Relaxed structures: Cd2Zn3S4Se

In Cd2Zn3S4Se, one S atom in 12 (site 4 of 4) was replaced by P, As or Br. All runs used one cell of 30 atoms, in which the atoms and the lattice relaxed.

Cd2Zn3S4Se (Cm), relaxed in PBE (VASP):
{"group": "Cm", "cell": {"a": 6.935, "b": 4.004, "c": 16.789, "beta": 97.93}, "sites": [["Cd", "2a", 0.2725, 0, 0.819], ["Cd", "2a", 0.3625, 0.5, 0.5869], ["S", "2a", 0.0089, 0.5, 0.5263], ["S", "2a", 0.053, 0, 0.157], ["S", "2a", 0.2804, 0.5, 0.3417], ["S", "2a", 0.3239, 0, 0.9722], ["Se", "2a", 0.415, 0.5, 0.7463], ["Zn", "2a", 0.005, 0, 0.0155], ["Zn", "2a", 0.2341, 0.5, 0.2002], ["Zn", "2a", 0.4614, 0, 0.385]]}

Cd2Zn3S4Se (Cm), relaxed in r2SCAN (GPAW):
{"group": "Cm", "cell": {"a": 6.847, "b": 3.952, "c": 16.63, "beta": 97.91}, "sites": [["Cd", "2a", 0.1372, 0, 0.4129], ["Cd", "2a", 0.2266, 0.5, 0.1804], ["S", "2a", 0.1766, 0.5, 0.0274], ["S", "2a", 0.2195, 0, 0.6586], ["S", "2a", 0.4474, 0.5, 0.843], ["S", "2a", 0.4912, 0, 0.4746], ["Se", "2a", 0.0845, 0, 0.2539], ["Zn", "2a", 0.0384, 0.5, 0.6154], ["Zn", "2a", 0.2662, 0, 0.7997], ["Zn", "2a", 0.4956, 0.5, 0.9841]]}

Cd2Zn3S4Se (Cm), relaxed in PBE+D4 (CP2K):
{"group": "Cm", "cell": {"a": 6.852, "b": 3.956, "c": 16.688, "beta": 97.91}, "sites": [["Cd", "2a", 0.2734, 0, 0.8197], ["Cd", "2a", 0.3628, 0.5, 0.5872], ["S", "2a", 0.0087, 0.5, 0.5253], ["S", "2a", 0.0526, 0, 0.1569], ["S", "2a", 0.2805, 0.5, 0.3418], ["S", "2a", 0.3234, 0, 0.9726], ["Se", "2a", 0.4153, 0.5, 0.7457], ["Zn", "2a", 0.0044, 0, 0.0151], ["Zn", "2a", 0.234, 0.5, 0.2008], ["Zn", "2a", 0.4616, 0, 0.3849]]}

P substituting for S (site 4 of 4) in Cd2Zn3S4Se (Cm), 1 in 12, relaxed in PBE (VASP):
30
Lattice="-0.0003 6.9125 -0.001 5.9859 3.456 -0.002 -1.9912 -1.1496 -16.7369" pbc="T T T"
Zn 0.005 2.308 -16.444
Zn 3.999 2.309 -16.415
Zn 2.001 5.763 -16.445
S 0.001 2.305 -14.095
P 3.991 2.304 -14.111
S 1.997 5.761 -14.096
Zn -0.044 -0.025 -13.407
Zn 2.047 3.428 -13.401
Zn 3.992 6.971 -13.402
S 0.014 0.008 -11.01
S 1.986 3.465 -11.003
S 3.993 6.9 -11.004
Zn 2.005 1.157 -10.318
Zn -0.006 4.617 -10.318
Zn 3.996 4.599 -10.319
S 1.989 1.148 -7.934
S -0.002 4.62 -7.933
S 4 4.601 -7.934
Cd 1.994 3.457 -6.96
Cd 3.991 6.911 -6.961
Cd 0.002 0.001 -6.911
Se 1.997 3.457 -4.28
Se 3.992 6.914 -4.281
Se 0.002 0.001 -4.236
Cd 0.001 2.324 -2.991
Cd 3.976 2.296 -2.99
Cd 2.013 5.751 -2.992
S 0.002 2.325 -0.485
S 3.976 2.295 -0.484
S 2.014 5.751 -0.486

As substituting for S (site 4 of 4) in Cd2Zn3S4Se (Cm), 1 in 12, spin-polarized, relaxed in PBE (VASP):
30
Lattice="0.0011 6.9453 -0.0037 6.0165 3.4736 -0.0074 -1.9903 -1.1491 -16.723" pbc="T T T"
Zn 0.024 2.33 -16.451
Zn 4.045 2.335 -16.502
Zn 2.031 5.802 -16.455
S 0.009 2.322 -14.092
As 4.017 2.319 -14.095
S 2.016 5.792 -14.096
Zn 0.035 0.02 -13.378
Zn 1.997 3.486 -13.366
Zn 4.019 6.931 -13.37
S 0.019 0.011 -10.987
S 1.994 3.486 -10.975
S 4.017 6.929 -10.979
Zn 2.017 1.164 -10.292
Zn -0.003 4.642 -10.29
Zn 4.019 4.622 -10.293
S 2 1.155 -7.917
S -0.001 4.647 -7.915
S 4.025 4.621 -7.919
Cd 2.006 3.476 -6.957
Cd 4.015 6.945 -6.961
Cd 0.006 0.004 -6.89
Se 2.01 3.473 -4.282
Se 4.014 6.95 -4.286
Se 0.004 0.002 -4.221
Cd 0.004 2.344 -3.02
Cd 3.996 2.307 -3.019
Cd 2.033 5.777 -3.024
S 3.997 2.308 -0.498
S 0.01 2.351 -0.501
S 2.042 5.778 -0.505

Br substituting for S (site 4 of 4) in Cd2Zn3S4Se (Cm), 1 in 12, relaxed in PBE (VASP):
30
Lattice="0.0036 7.0393 0.0004 6.1016 3.5227 0.0009 -2.0358 -1.1754 -16.6865" pbc="T T T"
Zn -0.004 2.344 -16.512
Zn 2.031 5.864 -16.512
S 0 2.347 -14.087
S 2.036 5.866 -14.087
Br 4.067 2.348 -14.045
Zn 0.255 0.147 -13.232
Zn 1.775 3.669 -13.226
Zn 4.069 6.742 -13.226
S 0.007 0.004 -10.932
S 2.034 3.525 -10.928
S 4.073 7.038 -10.928
Zn 2.027 1.17 -10.217
Zn 0.012 4.692 -10.218
Zn 4.073 4.704 -10.218
S 2.031 1.172 -7.875
S -0.004 4.7 -7.876
S 4.072 4.686 -7.875
Cd 0.002 0.001 -6.878
Cd 2.03 3.522 -6.908
Cd 4.069 7.036 -6.908
Se 0 0 -4.207
Se 2.034 3.52 -4.24
Se 4.069 7.04 -4.239
Cd 4.055 2.341 -3.072
Cd 0.001 2.362 -3.071
Cd 2.05 5.86 -3.071
S 4.054 2.341 -0.483
S -0.001 2.357 -0.482
S 2.044 5.859 -0.482
Zn -0.004 -0.002 -0.073

Br substituting for S (site 4 of 4) in Cd2Zn3S4Se (Cm), 1 in 12, relaxed in r2SCAN (GPAW):
30
Lattice="0.0015 6.948 -0.0003 6.0195 3.4753 -0.0007 -2.0052 -1.1577 -16.525" pbc="T T T"
Zn -0.002 2.314 -16.345
Zn 2.005 5.789 -16.346
S 0 2.317 -13.952
S 2.008 5.79 -13.952
Br 4.012 2.316 -13.906
Zn 0.257 0.148 -13.107
Zn 1.749 3.623 -13.103
Zn 4.014 6.651 -13.103
S 0.009 0.005 -10.838
S 2.008 3.48 -10.835
S 4.019 6.947 -10.835
Zn 2.004 1.157 -10.129
Zn 0.012 4.634 -10.128
Zn 4.02 4.642 -10.129
S 2.009 1.16 -7.818
S 0 4.643 -7.818
S 4.022 4.627 -7.819
Cd 0.008 0.004 -6.806
Cd 2.007 3.479 -6.838
Cd 4.018 6.946 -6.839
Se -0.001 -0.001 -4.168
Se 2.004 3.474 -4.202
Se 4.012 6.947 -4.203
Cd -0.001 2.331 -3.027
Cd 3.998 2.308 -3.03
Cd 2.019 5.782 -3.027
S -0.003 2.327 -0.462
S 3.998 2.308 -0.464
S 2.015 5.782 -0.462
Zn -0.004 -0.003 -0.064

Br substituting for S (site 4 of 4) in Cd2Zn3S4Se (Cm), 1 in 12, relaxed in PBE+D4 (CP2K):
30
Lattice="0.0018 6.9572 -0.0003 6.0278 3.4802 -0.0006 -2.0081 -1.1594 -16.5525" pbc="T T T"
Zn 0 2.303 -16.374
Zn 1.997 5.806 -16.375
S 0.001 2.318 -13.976
S 2.01 5.799 -13.977
Br 4.019 2.32 -13.918
Zn 0.227 0.131 -13.138
Zn 1.778 3.614 -13.137
Zn 4.021 6.69 -13.138
S 0.014 0.008 -10.852
S 2.024 3.487 -10.854
S 4.033 6.966 -10.855
Zn 2.021 1.167 -10.165
Zn 0.023 4.637 -10.168
Zn 4.029 4.658 -10.168
S 2.01 1.16 -7.84
S -0.001 4.647 -7.842
S 4.026 4.633 -7.842
Cd 0.005 0.003 -6.818
Cd 2.008 3.483 -6.849
Cd 4.022 6.955 -6.849
Se -0.003 -0.002 -4.174
Se 2 3.476 -4.206
Se 4.012 6.951 -4.206
Cd -0.006 2.33 -3.015
Cd 4 2.31 -3.028
Cd 2.017 5.786 -3.016
S 4.005 2.313 -0.453
S -0.01 2.33 -0.445
S 2.015 5.784 -0.445
Zn -0.001 -0.001 -0.039
